Relaxed structures: MnZnO2

In MnZnO2, every Mn atom was replaced by Co, Ni or Cd. Each began in the structure of MnZnO2, and the atoms and the lattice relaxed within its symmetry.

MnZnO2 (Cm), spin-polarized, relaxed in PBEsol (VASP):
{"group": "Cm", "cell": {"a": 5.485, "b": 3.274, "c": 5.408, "beta": 90.66}, "sites": [["Mn", "2a", 0.1662, 0.5, 0.9937], ["O", "2a", 0.0014, 0, 0.131], ["O", "2a", 0.164, 0.5, 0.6182], ["Zn", "2a", 0.0018, 0, 0.4965]]}

NiZnO2 (Cm), spin-polarized, relaxed in PBEsol (VASP):
{"group": "Cm", "cell": {"a": 5.669, "b": 3.264, "c": 4.863, "beta": 90.03}, "sites": [["Ni", "2a", 0.334, 0, 0.0226], ["O", "2a", 0.3331, 0, 0.6146], ["O", "2a", 0.4994, 0.5, 0.0919], ["Zn", "2a", 0.0002, 0, 0.5103]]}

CdZnO2 (Cm), held on the lattice of MnZnO2, relaxed in PBEsol (VASP):
{"group": "Cm", "cell": {"a": 5.485, "b": 3.273, "c": 5.408, "beta": 90.66}, "sites": [["Cd", "2a", 0.1564, 0.5, 0.983], ["O", "2a", 0.0002, 0, 0.1581], ["O", "2a", 0.1694, 0.5, 0.5961], ["Zn", "2a", 0.0073, 0, 0.5021]]}
